Relaxed structures: Ni3O4

In Ni3O4, every O atom was replaced by N or S. Each began in the structure of Ni3O4, and the atoms and the lattice relaxed within its symmetry.

Ni3S4 (Fd-3m), relaxed in PBEsol:
{"group": "Fd-3m", "origin": 2, "cell": {"a": 9.306}, "sites": [["Ni", "8a", 0.125, 0.125, 0.125], ["Ni", "16d", 0, 0, 0.5], ["S", "32e", 0.0085, 0.0085, 0.7415]]}

Ni3N4 (Fd-3m), held on the lattice of Ni3O4, relaxed in PBEsol:
{"group": "Fd-3m", "origin": 2, "cell": {"a": 8.009}, "sites": [["N", "32e", 0.0081, 0.0081, 0.2419], ["Ni", "8b", 0.125, 0.125, 0.625], ["Ni", "16c", 0, 0, 0]]}
